Relaxed structures: ScRuGa5

One point defect at a time was put into ScRuGa5: Sc vacancy; Ga-on-Sc antisite; O interstitial. The perfect cell has 28 atoms. Its lattice was held, and the atoms relaxed.

ScRuGa5 (P4/mmm), relaxed in PBEsol:
{"group": "P4/mmm", "cell": {"a": 4.182, "c": 6.644}, "sites": [["Ga", "1c", 0.5, 0.5, 0], ["Ga", "4i", 0, 0.5, 0.2951], ["Ru", "1b", 0, 0, 0.5], ["Sc", "1a", 0, 0, 0]]}

ScRuGa5 (P4/mmm), relaxed in r2SCAN+D3(BJ):
{"group": "P4/mmm", "cell": {"a": 4.18, "c": 6.638}, "sites": [["Ga", "1c", 0.5, 0.5, 0], ["Ga", "4i", 0, 0.5, 0.2957], ["Ru", "1b", 0, 0, 0.5], ["Sc", "1a", 0, 0, 0]]}

A neutral Sc vacancy in ScRuGa5 (P4/mmm), 28-atom cell, relaxed in r2SCAN:
{"group": "I4/mmm", "cell": {"a": 8.412, "c": 13.336}, "sites": [["Ga", "8h", 0.2461, 0.2461, 0], ["Ga", "16n", 0, 0.2419, 0.1427], ["Ga", "16n", 0, 0.2523, 0.3515], ["Ru", "4d", 0, 0.5, 0.25], ["Ru", "4e", 0, 0, 0.2537], ["Sc", "2b", 0, 0, 0.5], ["Sc", "4c", 0, 0.5, 0]]}

A neutral Sc vacancy in ScRuGa5 (P4/mmm), 28-atom cell, relaxed in PBEsol:
{"group": "I4/mmm", "cell": {"a": 8.364, "c": 13.288}, "sites": [["Ga", "8h", 0.2468, 0.2468, 0], ["Ga", "16n", 0, 0.2425, 0.1424], ["Ga", "16n", 0, 0.252, 0.3524], ["Ru", "4d", 0, 0.5, 0.25], ["Ru", "4e", 0, 0, 0.2534], ["Sc", "2b", 0, 0, 0.5], ["Sc", "4c", 0, 0.5, 0]]}

A neutral Sc vacancy in ScRuGa5 (P4/mmm), 28-atom cell, relaxed in r2SCAN+D3(BJ):
{"group": "I4/mmm", "cell": {"a": 8.36, "c": 13.275}, "sites": [["Ga", "8h", 0.2461, 0.2461, 0], ["Ga", "16n", 0, 0.2418, 0.1421], ["Ga", "16n", 0, 0.2523, 0.352], ["Ru", "4d", 0, 0.5, 0.25], ["Ru", "4e", 0, 0, 0.2535], ["Sc", "2b", 0, 0, 0.5], ["Sc", "4c", 0, 0.5, 0]]}

A neutral Ga-on-Sc antisite in ScRuGa5 (P4/mmm), 28-atom cell, relaxed in r2SCAN:
{"group": "I4/mmm", "cell": {"a": 8.412, "c": 13.336}, "sites": [["Ga", "2a", 0, 0, 0], ["Ga", "8h", 0.2464, 0.2464, 0], ["Ga", "16n", 0, 0.2455, 0.1492], ["Ga", "16n", 0, 0.2535, 0.3545], ["Ru", "4d", 0, 0.5, 0.25], ["Ru", "4e", 0, 0, 0.2587], ["Sc", "2b", 0, 0, 0.5], ["Sc", "4c", 0, 0.5, 0]]}

A neutral Ga-on-Sc antisite in ScRuGa5 (P4/mmm), 28-atom cell, relaxed in PBEsol:
{"group": "I4/mmm", "cell": {"a": 8.364, "c": 13.288}, "sites": [["Ga", "2a", 0, 0, 0], ["Ga", "8h", 0.2475, 0.2475, 0], ["Ga", "16n", 0, 0.2464, 0.1486], ["Ga", "16n", 0, 0.2528, 0.3552], ["Ru", "4d", 0, 0.5, 0.25], ["Ru", "4e", 0, 0, 0.2574], ["Sc", "2b", 0, 0, 0.5], ["Sc", "4c", 0, 0.5, 0]]}

A neutral Ga-on-Sc antisite in ScRuGa5 (P4/mmm), 28-atom cell, relaxed in r2SCAN+D3(BJ):
{"group": "I4/mmm", "cell": {"a": 8.36, "c": 13.275}, "sites": [["Ga", "2a", 0, 0, 0], ["Ga", "8h", 0.2465, 0.2465, 0], ["Ga", "16n", 0, 0.2455, 0.1486], ["Ga", "16n", 0, 0.2534, 0.3549], ["Ru", "4d", 0, 0.5, 0.25], ["Ru", "4e", 0, 0, 0.2584], ["Sc", "2b", 0, 0, 0.5], ["Sc", "4c", 0, 0.5, 0]]}

A neutral O interstitial in ScRuGa5 (P4/mmm), 28-atom cell, relaxed in r2SCAN:
{"group": "Imm2", "cell": {"a": 8.412, "b": 13.336, "c": 8.412}, "sites": [["Ga", "2a", 0, 0, 0.4886], ["Ga", "2a", 0, 0, 0.9933], ["Ga", "2b", 0, 0.5, 0.5223], ["Ga", "2b", 0, 0.5, 0.9582], ["Ga", "4d", 0, 0.1475, 0.7469], ["Ga", "4d", 0, 0.1476, 0.239], ["Ga", "4d", 0, 0.347, 0.7416], ["Ga", "4d", 0, 0.3495, 0.2056], ["Ga", "8e", 0.2468, 0.1474, 0.4876], ["Ga", "8e", 0.2489, 0.3505, 0.4977], ["O", "2b", 0, 0.5, 0.2913], ["Ru", "8e", 0.2466, 0.2558, 0.2444], ["Sc", "4c", 0.2437, 0, 0.7443], ["Sc", "4c", 0.2446, 0, 0.2363]]}

A neutral O interstitial in ScRuGa5 (P4/mmm), 28-atom cell, relaxed in PBEsol:
{"group": "Imm2", "cell": {"a": 8.364, "b": 13.288, "c": 8.364}, "sites": [["Ga", "2a", 0, 0, 0.4894], ["Ga", "2a", 0, 0, 0.9926], ["Ga", "2b", 0, 0.5, 0.5224], ["Ga", "2b", 0, 0.5, 0.9603], ["Ga", "4d", 0, 0.1463, 0.2377], ["Ga", "4d", 0, 0.1469, 0.7482], ["Ga", "4d", 0, 0.3475, 0.7437], ["Ga", "4d", 0, 0.349, 0.204], ["Ga", "8e", 0.2449, 0.1468, 0.4884], ["Ga", "8e", 0.2475, 0.3515, 0.4967], ["O", "2b", 0, 0.5, 0.289], ["Ru", "8e", 0.2467, 0.2547, 0.2443], ["Sc", "4c", 0.2442, 0, 0.7435], ["Sc", "4c", 0.245, 0, 0.2371]]}

A neutral O interstitial in ScRuGa5 (P4/mmm), 28-atom cell, relaxed in r2SCAN+D3(BJ):
{"group": "Imm2", "cell": {"a": 8.36, "b": 13.275, "c": 8.36}, "sites": [["Ga", "2a", 0, 0, 0.4888], ["Ga", "2a", 0, 0, 0.9933], ["Ga", "2b", 0, 0.5, 0.5224], ["Ga", "2b", 0, 0.5, 0.9587], ["Ga", "4d", 0, 0.1471, 0.2388], ["Ga", "4d", 0, 0.1474, 0.7471], ["Ga", "4d", 0, 0.3474, 0.7416], ["Ga", "4d", 0, 0.3499, 0.2045], ["Ga", "8e", 0.2464, 0.1469, 0.4879], ["Ga", "8e", 0.2487, 0.3511, 0.4976], ["O", "2b", 0, 0.5, 0.2908], ["Ru", "8e", 0.2464, 0.2555, 0.2446], ["Sc", "4c", 0.2431, 0, 0.744], ["Sc", "4c", 0.2447, 0, 0.2367]]}
